Relaxed structures: La2O3

One point defect at a time was put into strained La2O3: O vacancy (4-fold site); O vacancy (6-fold site); La vacancy. The perfect cell has 30 atoms. Its lattice was held, and the atoms relaxed.

La2O3 (P-3m1), under +1.5% of biaxial strain in the (0001) plane, relaxed in PBEsol (Quantum ESPRESSO):
{"group": "P-3m1", "cell": {"a": 3.963, "c": 5.937}, "sites": [["La", "2d", "1/3", "2/3", 0.7554], ["O", "1a", 0, 0, 0], ["O", "2d", "1/3", "2/3", 0.3513]]}

A neutral O vacancy (4-fold site) in La2O3 (P-3m1), under +1.5% of biaxial strain in the (0001) plane, 30-atom cell, relaxed in PBEsol (Quantum ESPRESSO):
{"group": "P31m", "cell": {"a": 6.864, "c": 11.875}, "sites": [["La", "1a", 0, 0, 0.3855], ["La", "1a", 0, 0, 0.8819], ["La", "2b", "1/3", "2/3", 0.3781], ["La", "2b", "1/3", "2/3", 0.8775], ["La", "3c", 0, 0.656, 0.1222], ["La", "3c", 0, 0.6673, 0.6239], ["O", "1a", 0, 0, 0.6759], ["O", "2b", "1/3", "2/3", 0.1779], ["O", "2b", "1/3", "2/3", 0.6754], ["O", "3c", 0, 0.3392, 0.4977], ["O", "3c", 0, 0.3455, 0.9997], ["O", "3c", 0, 0.6695, 0.824], ["O", "3c", 0, 0.6739, 0.3204]]}

A neutral O vacancy (6-fold site) in La2O3 (P-3m1), under +1.5% of biaxial strain in the (0001) plane, 30-atom cell, relaxed in PBEsol (Quantum ESPRESSO):
{"group": "P-31m", "cell": {"a": 6.864, "c": 11.875}, "sites": [["La", "6k", 0, 0.3318, 0.6205], ["La", "6k", 0, 0.3418, 0.1257], ["O", "1b", 0, 0, 0.5], ["O", "2c", "1/3", "2/3", 0], ["O", "2d", "1/3", "2/3", 0.5], ["O", "6k", 0, 0.3262, 0.8228], ["O", "6k", 0, 0.337, 0.327]]}

A neutral La vacancy in La2O3 (P-3m1), under +1.5% of biaxial strain in the (0001) plane, 30-atom cell, spin-polarized, relaxed in PBEsol (Quantum ESPRESSO):
{"group": "P31m", "cell": {"a": 6.864, "c": 11.875}, "sites": [["La", "1a", 0, 0, 0.8868], ["La", "2b", "1/3", "2/3", 0.3783], ["La", "2b", "1/3", "2/3", 0.8781], ["La", "3c", 0, 0.662, 0.1276], ["La", "3c", 0, 0.6718, 0.6211], ["O", "1a", 0, 0, 0.1026], ["O", "1a", 0, 0, 0.6746], ["O", "2b", "1/3", "2/3", 0.1754], ["O", "2b", "1/3", "2/3", 0.6814], ["O", "3c", 0, 0.3705, 0.9965], ["O", "3c", 0, 0.3712, 0.5186], ["O", "3c", 0, 0.6455, 0.3219], ["O", "3c", 0, 0.6768, 0.8249]]}
